Computed properties of In3Li5O4 (Pm)

In3Li5O4 was modelled from In3Cu5O4 (Pm; itself made from Cu2O by substitution) by replacing Cu by Li.

PBEsol: plane-wave DFT (VASP), gave the structure

Computing times, on virtual CPUs of a shared server
Method | k-points | One run
PBEsol (VASP) | 7×5×7 | 4.8 min on 2 CPUs
One run is the wall time to compute the 12-atom cell from scratch, at fixed geometry with those k-points, plus any analysis of its bands, orbitals and charges, which differs between methods.

A machine-learned potential finds that this structure, once disturbed, distorts and gains at least 72 meV per atom.

The crystal is monoclinic (Pm). Its primitive cell in POSCAR format:
In3Li5O4
1.0
4.949 0 1.0193
0 6.1343 0
1.2312 0 5.9137
O Li In
4 5 3
Direct
0.4309 0 0.4067
0.7496 0 0.8717
0.5602 0.5 0.1524
0.1671 0.5 0.7464
0.1211 0 0.6827
0.8453 0.3076 0.9079
0.2059 0.5 0.4356
0.8453 0.6924 0.9079
0.3336 0.5 0.9609
0.7151 0.7411 0.4148
0.7151 0.2589 0.4148
0.3107 0 0.098

Band gap (eV): PBEsol gives 0.18
Formation energy (eV/atom): PBEsol gives −1.258
Volume per atom (Å³): PBEsol gives 14.32

Local-orbital PBE in the program CP2K disagrees on the band gap, giving 0.53 eV. The machine-learned potential SevenNet-l3i5 has no result, as it relaxes the crystal to another structure.